Relaxed structures: C18H15NO2

Hydrostatic pressure was applied to C18H15NO2. The atoms and the lattice relaxed at each pressure.

C18H15NO2 (P21), at 1.5 GPa, relaxed in HSE06+D3 (VASP):
{"group": "P2_1", "cell": {"a": 10.155, "b": 5.848, "c": 10.327, "beta": 93.66}, "sites": [["C", "2a", 0.0083, 0.911, 0.1115], ["C", "2a", 0.0286, 0.2327, 0.2582], ["C", "2a", 0.0707, 0.5746, 0.4064], ["C", "2a", 0.0855, 0.0601, 0.1871], ["C", "2a", 0.1066, 0.7611, 0.7492], ["C", "2a", 0.1279, 0.3769, 0.3368], ["C", "2a", 0.1281, 0.4354, 0.8922], ["C", "2a", 0.1849, 0.6107, 0.8246], ["C", "2a", 0.2168, 0.2216, 0.4192], ["C", "2a", 0.2329, 0.0642, 0.2053], ["C", "2a", 0.2519, 0.2488, 0.5496], ["C", "2a", 0.2715, 0.0451, 0.3491], ["C", "2a", 0.3163, 0.9353, 0.1135], ["C", "2a", 0.3396, 0.0951, 0.6107], ["C", "2a", 0.3605, 0.8937, 0.4091], ["C", "2a", 0.3932, 0.9187, 0.5411], ["C", "2a", 0.4045, 0.3116, 0.1552], ["C", "2a", 0.4434, 0.0748, 0.1165], ["H", "2a", 0.0035, 0.5117, 0.4764], ["H", "2a", 0.016, 0.6864, 0.3382], ["H", "2a", 0.0527, 0.7757, 0.0576], ["H", "2a", 0.1482, 0.6732, 0.4579], ["H", "2a", 0.1519, 0.8961, 0.6962], ["H", "2a", 0.1899, 0.3192, 0.9502], ["H", "2a", 0.2113, 0.3867, 0.6045], ["H", "2a", 0.2671, 0.937, 0.0165], ["H", "2a", 0.2909, 0.6323, 0.8302], ["H", "2a", 0.3335, 0.7596, 0.1426], ["H", "2a", 0.3674, 0.1117, 0.713], ["H", "2a", 0.4024, 0.7563, 0.3549], ["H", "2a", 0.4618, 0.7999, 0.5894], ["H", "2a", 0.4844, 0.5115, 0.8089], ["H", "2a", 0.4893, 0.077, 0.0242], ["N", "2a", 0.2745, 0.3021, 0.1767], ["O", "2a", 0.2138, 0.4774, 0.2402], ["O", "2a", 0.4739, 0.4828, 0.1639]]}

C18H15NO2 (P21), at 1.5 GPa, relaxed in rVV10 (our DFT code):
{"group": "P2_1", "cell": {"a": 10.165, "b": 5.788, "c": 10.378, "beta": 93.49}, "sites": [["C", "2a", 0.003, 0.9065, 0.1117], ["C", "2a", 0.0244, 0.2346, 0.2584], ["C", "2a", 0.0671, 0.5805, 0.4092], ["C", "2a", 0.0814, 0.0586, 0.1865], ["C", "2a", 0.1117, 0.7648, 0.7488], ["C", "2a", 0.1234, 0.3791, 0.3385], ["C", "2a", 0.1344, 0.4311, 0.8907], ["C", "2a", 0.1911, 0.6113, 0.8234], ["C", "2a", 0.2148, 0.2222, 0.4185], ["C", "2a", 0.2294, 0.0608, 0.2034], ["C", "2a", 0.2526, 0.2517, 0.5487], ["C", "2a", 0.2701, 0.0436, 0.3471], ["C", "2a", 0.3129, 0.93, 0.1103], ["C", "2a", 0.3431, 0.0977, 0.6083], ["C", "2a", 0.3624, 0.8926, 0.4058], ["C", "2a", 0.3976, 0.9194, 0.5376], ["C", "2a", 0.4052, 0.3111, 0.1551], ["C", "2a", 0.4422, 0.0694, 0.1143], ["H", "2a", 0.0002, 0.0161, 0.5202], ["H", "2a", 0.0116, 0.6949, 0.3416], ["H", "2a", 0.0473, 0.768, 0.0578], ["H", "2a", 0.1457, 0.6795, 0.4605], ["H", "2a", 0.157, 0.9029, 0.6959], ["H", "2a", 0.197, 0.3118, 0.9474], ["H", "2a", 0.2116, 0.3908, 0.6044], ["H", "2a", 0.2636, 0.934, 0.0132], ["H", "2a", 0.2976, 0.634, 0.8283], ["H", "2a", 0.3294, 0.751, 0.1387], ["H", "2a", 0.372, 0.1153, 0.7104], ["H", "2a", 0.405, 0.7543, 0.3506], ["H", "2a", 0.4688, 0.8011, 0.5848], ["H", "2a", 0.4859, 0.5007, 0.8117], ["H", "2a", 0.4883, 0.0724, 0.0217], ["N", "2a", 0.2725, 0.3056, 0.1734], ["O", "2a", 0.2118, 0.4868, 0.2396], ["O", "2a", 0.477, 0.4834, 0.1659]]}

C18H15NO2 (P21), at 1.5 GPa, relaxed in r2SCAN+D3(BJ) (our DFT code):
{"group": "P2_1", "cell": {"a": 10.136, "b": 5.748, "c": 10.309, "beta": 91.37}, "sites": [["C", "2a", 0.0171, 0.9057, 0.1069], ["C", "2a", 0.0321, 0.2329, 0.2545], ["C", "2a", 0.0683, 0.5797, 0.4043], ["C", "2a", 0.092, 0.0589, 0.1816], ["C", "2a", 0.1036, 0.7592, 0.7505], ["C", "2a", 0.1199, 0.427, 0.8938], ["C", "2a", 0.1281, 0.3796, 0.3332], ["C", "2a", 0.1795, 0.6041, 0.8246], ["C", "2a", 0.2162, 0.223, 0.4135], ["C", "2a", 0.2389, 0.063, 0.1986], ["C", "2a", 0.2487, 0.2531, 0.5435], ["C", "2a", 0.2738, 0.0441, 0.3424], ["C", "2a", 0.3273, 0.9348, 0.1061], ["C", "2a", 0.3365, 0.099, 0.6034], ["C", "2a", 0.3634, 0.8926, 0.4013], ["C", "2a", 0.3932, 0.92, 0.5331], ["C", "2a", 0.4163, 0.3135, 0.1582], ["C", "2a", 0.4562, 0.0724, 0.1174], ["H", "2a", 0.0008, 0.513, 0.476], ["H", "2a", 0.0133, 0.6919, 0.3375], ["H", "2a", 0.0638, 0.7692, 0.0522], ["H", "2a", 0.1445, 0.6812, 0.454], ["H", "2a", 0.151, 0.8953, 0.6964], ["H", "2a", 0.1799, 0.3073, 0.9506], ["H", "2a", 0.2057, 0.3928, 0.5988], ["H", "2a", 0.2854, 0.9466, 0.0078], ["H", "2a", 0.2856, 0.6237, 0.8278], ["H", "2a", 0.3399, 0.7538, 0.132], ["H", "2a", 0.3613, 0.117, 0.7053], ["H", "2a", 0.4075, 0.7535, 0.3464], ["H", "2a", 0.4619, 0.8014, 0.5805], ["H", "2a", 0.4794, 0.5016, 0.8058], ["H", "2a", 0.4892, 0.579, 0.9719], ["N", "2a", 0.2823, 0.3082, 0.1701], ["O", "2a", 0.2182, 0.486, 0.2353], ["O", "2a", 0.4869, 0.4838, 0.174]]}

C18H15NO2 (P21), at 1.5 GPa, relaxed in r2SCAN+D4 (our DFT code):
{"group": "P2_1", "cell": {"a": 10.16, "b": 5.765, "c": 10.315, "beta": 91.53}, "sites": [["C", "2a", 0.0176, 0.9069, 0.1071], ["C", "2a", 0.0325, 0.2325, 0.2548], ["C", "2a", 0.0688, 0.5783, 0.4045], ["C", "2a", 0.0922, 0.0593, 0.182], ["C", "2a", 0.1029, 0.7583, 0.7502], ["C", "2a", 0.1191, 0.4278, 0.8939], ["C", "2a", 0.1282, 0.3787, 0.3336], ["C", "2a", 0.1786, 0.604, 0.8246], ["C", "2a", 0.2161, 0.2224, 0.4139], ["C", "2a", 0.2387, 0.0635, 0.1991], ["C", "2a", 0.2486, 0.2519, 0.544], ["C", "2a", 0.2737, 0.0445, 0.3428], ["C", "2a", 0.3267, 0.9354, 0.1069], ["C", "2a", 0.3364, 0.0986, 0.6038], ["C", "2a", 0.3632, 0.8935, 0.4017], ["C", "2a", 0.393, 0.9205, 0.5334], ["C", "2a", 0.4153, 0.3137, 0.1583], ["C", "2a", 0.4553, 0.0733, 0.1177], ["H", "2a", 0.0014, 0.5123, 0.476], ["H", "2a", 0.014, 0.6902, 0.3375], ["H", "2a", 0.0641, 0.7712, 0.0522], ["H", "2a", 0.145, 0.6795, 0.4542], ["H", "2a", 0.1502, 0.8937, 0.6959], ["H", "2a", 0.179, 0.3087, 0.9509], ["H", "2a", 0.2056, 0.3909, 0.5992], ["H", "2a", 0.2845, 0.623, 0.8278], ["H", "2a", 0.2846, 0.9463, 0.0087], ["H", "2a", 0.3399, 0.7552, 0.1332], ["H", "2a", 0.3614, 0.1165, 0.7056], ["H", "2a", 0.4073, 0.7551, 0.3468], ["H", "2a", 0.4619, 0.8025, 0.5808], ["H", "2a", 0.4799, 0.5037, 0.8056], ["H", "2a", 0.4907, 0.5795, 0.9717], ["N", "2a", 0.2818, 0.3078, 0.1707], ["O", "2a", 0.2179, 0.485, 0.2359], ["O", "2a", 0.4855, 0.4839, 0.1736]]}
